Tetragonal La2Au2Al from first principles

The starting structure is a calculated one from the Alexandria database (agm002197189).

Structure relaxed by r2SCAN in our DFT code. Also run on that structure: the hybrid HSE06 (our DFT code). Relaxed separately: PBEsol (our DFT code) and the machine-learned potential SevenNet-l3i5.

Computing times, on virtual CPUs of a shared AMD EPYC server
Method | k-points | One run
r2SCAN (our DFT code) | 4×4×7 | 70 s on 1 CPU
r2SCAN (VASP) | 4×4×7 | not given
PBEsol (our DFT code) | 4×4×7 | 44 s on 1 CPU
r2SCAN+D3(BJ)+SOC (our DFT code) | 4×4×7 | 87 s on 2 CPUs
HSE06 (our DFT code) | 4×4×7 | 2.5 min on 6 CPUs
SevenNet-l3i5 | n/a | under 1 s on 1 CPU
One run is the wall time to compute the 10-atom cell from scratch, at fixed geometry with those k-points, plus any analysis of its bands, orbitals and charges, which differs between methods.

HSE06 tends to make a metal's bands too wide and its moments too large, so a GGA is often nearer to measurement. The density of states is a broadened average over interpolated bands, and can be 20% or more from the value at the Fermi level itself.

Property | Method and value
Formation energy (eV/atom) | r2SCAN gives −0.771, PBEsol gives −0.692, SevenNet-l3i5 gives −0.722
Volume per atom (Å³) | r2SCAN gives 25.87, PBEsol gives 24.84, SevenNet-l3i5 gives 25.91
Bulk modulus (GPa) | PBEsol gives 77, SevenNet-l3i5 gives 59
Density of states at E_F (states/eV per atom) | r2SCAN gives 0.66, HSE06 gives 0.58, PBEsol gives 0.71
Shear modulus (GPa) | PBEsol gives 22, SevenNet-l3i5 gives 8
Debye temperature from elasticity (K) | PBEsol gives 176, SevenNet-l3i5 gives 107
Highest phonon at Γ (cm⁻¹) | PBEsol gives 165, SevenNet-l3i5 gives 127

It has no band gap in r2SCAN. It has none in HSE06 either.

At 0 K, PBEsol finds no imaginary vibration at the zone centre.

The crystal is tetragonal (P4/mbm). Its primitive cell in fractional coordinates:
a, b, c = 7.995, 7.995, 4.047 Å; α, β, γ = 90°, 90°, 90°
Al 0 0 0.5
Al 0.5 0.5 0.5
La 0.176 0.676 0
La 0.824 0.324 0
La 0.324 0.176 0
La 0.676 0.824 0
Au 0.3712 0.8712 0.5
Au 0.6288 0.1288 0.5
Au 0.1288 0.3712 0.5
Au 0.8712 0.6288 0.5